Relaxed structures: YAuSi

One point defect at a time was put into YAuSi: Si vacancy; Au vacancy; Si-on-Au antisite. The perfect cell has 36 atoms. Its lattice was held, and the atoms relaxed.

YAuSi (P-6m2), relaxed in r2SCAN:
{"group": "P-6m2", "cell": {"a": 4.218, "c": 4.046}, "sites": [["Au", "1b", 0, 0, 0.5], ["Si", "1d", "1/3", "2/3", 0.5], ["Y", "1e", "2/3", "1/3", 0]]}

YAuSi (P-6m2), relaxed in PBEsol (doubtful: it relaxed to a cell whose proportions differ from the given one's by over 8%):
{"group": "P-6m2", "cell": {"a": 4.268, "c": 3.762}, "sites": [["Au", "1b", 0, 0, 0.5], ["Si", "1d", "1/3", "2/3", 0.5], ["Y", "1e", "2/3", "1/3", 0]]}

YAuSi (P-6m2), relaxed in r2SCAN+SOC:
{"group": "P-6m2", "cell": {"a": 4.204, "c": 4.054}, "sites": [["Au", "1b", 0, 0, 0.5], ["Si", "1f", "2/3", "1/3", 0.5], ["Y", "1c", "1/3", "2/3", 0]]}

A neutral Si vacancy in YAuSi (P-6m2), 36-atom cell, relaxed in r2SCAN:
{"group": "P-6m2", "cell": {"a": 8.436, "c": 12.137}, "sites": [["Au", "1c", "1/3", "2/3", 0], ["Au", "2h", "1/3", "2/3", 0.3267], ["Au", "3j", 0.3348, 0.1674, 0], ["Au", "6n", 0.3332, 0.1666, 0.3256], ["Si", "2g", 0, 0, 0.3297], ["Si", "3j", 0.0044, 0.5022, 0], ["Si", "6n", 0.0009, 0.5004, 0.3388], ["Y", "1f", "2/3", "1/3", 0.5], ["Y", "2i", "2/3", "1/3", 0.1683], ["Y", "3k", 0.1664, 0.3328, 0.5], ["Y", "6n", 0.1682, 0.3365, 0.1633]]}

A neutral Si vacancy in YAuSi (P-6m2), 36-atom cell, relaxed in PBEsol (doubtful: it relaxed to a cell whose proportions differ from the given one's by over 8%):
{"group": "P-6m2", "cell": {"a": 8.535, "c": 11.285}, "sites": [["Au", "1c", "1/3", "2/3", 0], ["Au", "2h", "1/3", "2/3", 0.3253], ["Au", "3j", 0.333, 0.1665, 0], ["Au", "6n", 0.333, 0.1665, 0.3261], ["Si", "2g", 0, 0, 0.3338], ["Si", "3j", 0.0032, 0.5016, 0], ["Si", "6n", 0.001, 0.5005, 0.3377], ["Y", "1f", "2/3", "1/3", 0.5], ["Y", "2i", "2/3", "1/3", 0.1676], ["Y", "3k", 0.1658, 0.3316, 0.5], ["Y", "6n", 0.1651, 0.3302, 0.1635]]}

A neutral Si vacancy in YAuSi (P-6m2), 36-atom cell, relaxed in r2SCAN+SOC:
{"group": "P-6m2", "cell": {"a": 8.408, "c": 12.162}, "sites": [["Au", "1c", "1/3", "2/3", 0], ["Au", "2h", "1/3", "2/3", 0.3275], ["Au", "3j", 0.3358, 0.1679, 0], ["Au", "6n", 0.3331, 0.1666, 0.3268], ["Si", "2g", 0, 0, 0.3297], ["Si", "3j", 0.0045, 0.5022, 0], ["Si", "6n", 0.0009, 0.5004, 0.3376], ["Y", "1f", "2/3", "1/3", 0.5], ["Y", "2i", "2/3", "1/3", 0.1688], ["Y", "3k", 0.1665, 0.3329, 0.5], ["Y", "6n", 0.168, 0.3359, 0.1633]]}

A neutral Au vacancy in YAuSi (P-6m2), 36-atom cell, relaxed in r2SCAN:
{"group": "P-6m2", "cell": {"a": 8.436, "c": 12.137}, "sites": [["Au", "2g", 0, 0, 0.3274], ["Au", "3j", 0.0011, 0.5005, 0], ["Au", "6n", 0.5002, 0.0004, 0.3261], ["Si", "1e", "2/3", "1/3", 0], ["Si", "2i", "2/3", "1/3", 0.3348], ["Si", "3j", 0.1624, 0.3247, 0], ["Si", "6n", 0.1667, 0.3333, 0.3372], ["Y", "1d", "1/3", "2/3", 0.5], ["Y", "2h", "1/3", "2/3", 0.1635], ["Y", "3k", 0.3347, 0.1673, 0.5], ["Y", "6n", 0.326, 0.163, 0.1635]]}

A neutral Au vacancy in YAuSi (P-6m2), 36-atom cell, relaxed in PBEsol (doubtful: it relaxed to a cell whose proportions differ from the given one's by over 8%):
{"group": "P-6m2", "cell": {"a": 8.535, "c": 11.285}, "sites": [["Au", "2g", 0, 0, 0.3437], ["Au", "3j", 0.5, 0.0001, 0], ["Au", "6n", 0.5002, 0.0004, 0.3259], ["Si", "1e", "2/3", "1/3", 0], ["Si", "2i", "2/3", "1/3", 0.3247], ["Si", "3j", 0.1618, 0.3236, 0], ["Si", "6n", 0.1669, 0.3339, 0.3352], ["Y", "1d", "1/3", "2/3", 0.5], ["Y", "2h", "1/3", "2/3", 0.1624], ["Y", "3k", 0.3419, 0.1709, 0.5], ["Y", "6n", 0.3186, 0.1593, 0.1631]]}

A neutral Au vacancy in YAuSi (P-6m2), 36-atom cell, relaxed in r2SCAN+SOC:
{"group": "P-6m2", "cell": {"a": 8.408, "c": 12.162}, "sites": [["Au", "2g", 0, 0, 0.3272], ["Au", "3j", 0.0007, 0.5004, 0], ["Au", "6n", 0.5002, 0.0004, 0.327], ["Si", "1e", "2/3", "1/3", 0], ["Si", "2i", "2/3", "1/3", 0.3351], ["Si", "3j", 0.1628, 0.3256, 0], ["Si", "6n", 0.1667, 0.3333, 0.3368], ["Y", "1d", "1/3", "2/3", 0.5], ["Y", "2h", "1/3", "2/3", 0.1638], ["Y", "3k", 0.3339, 0.1669, 0.5], ["Y", "6n", 0.327, 0.1635, 0.1639]]}

A neutral Si-on-Au antisite in YAuSi (P-6m2), 36-atom cell, relaxed in r2SCAN:
{"group": "P-6m2", "cell": {"a": 8.436, "c": 12.137}, "sites": [["Au", "2g", 0, 0, 0.3365], ["Au", "3j", 0.5005, 0.001, 0], ["Au", "6n", 0.5006, 0.0011, 0.3392], ["Si", "1a", 0, 0, 0], ["Si", "1e", "2/3", "1/3", 0], ["Si", "2i", "2/3", "1/3", 0.3267], ["Si", "3j", 0.166, 0.332, 0], ["Si", "6n", 0.1668, 0.3337, 0.3295], ["Y", "1d", "1/3", "2/3", 0.5], ["Y", "2h", "1/3", "2/3", 0.1707], ["Y", "3k", 0.3312, 0.1656, 0.5], ["Y", "6n", 0.3312, 0.1656, 0.1688]]}

A neutral Si-on-Au antisite in YAuSi (P-6m2), 36-atom cell, relaxed in PBEsol (doubtful: it relaxed to a cell whose proportions differ from the given one's by over 8%):
{"group": "P-6m2", "cell": {"a": 8.535, "c": 11.285}, "sites": [["Au", "2g", 0, 0, 0.35], ["Au", "3j", 0.501, 0.0021, 0], ["Au", "6n", 0.5001, 0.0001, 0.3254], ["Si", "1a", 0, 0, 0], ["Si", "1e", "2/3", "1/3", 0], ["Si", "2i", "2/3", "1/3", 0.3267], ["Si", "3j", 0.1639, 0.3277, 0], ["Si", "6n", 0.1674, 0.3348, 0.3383], ["Y", "1d", "1/3", "2/3", 0.5], ["Y", "2h", "1/3", "2/3", 0.1648], ["Y", "3k", 0.3461, 0.1731, 0.5], ["Y", "6n", 0.3179, 0.1589, 0.1681]]}

A neutral Si-on-Au antisite in YAuSi (P-6m2), 36-atom cell, relaxed in r2SCAN+SOC:
{"group": "P-6m2", "cell": {"a": 8.408, "c": 12.162}, "sites": [["Au", "2g", 0, 0, 0.3343], ["Au", "3j", 0.5005, 0.001, 0], ["Au", "6n", 0.5004, 0.0008, 0.3366], ["Si", "1a", 0, 0, 0], ["Si", "1e", "2/3", "1/3", 0], ["Si", "2i", "2/3", "1/3", 0.3292], ["Si", "3j", 0.166, 0.3321, 0], ["Si", "6n", 0.1668, 0.3335, 0.331], ["Y", "1d", "1/3", "2/3", 0.5], ["Y", "2h", "1/3", "2/3", 0.1699], ["Y", "3k", 0.3317, 0.1659, 0.5], ["Y", "6n", 0.3319, 0.166, 0.1684]]}
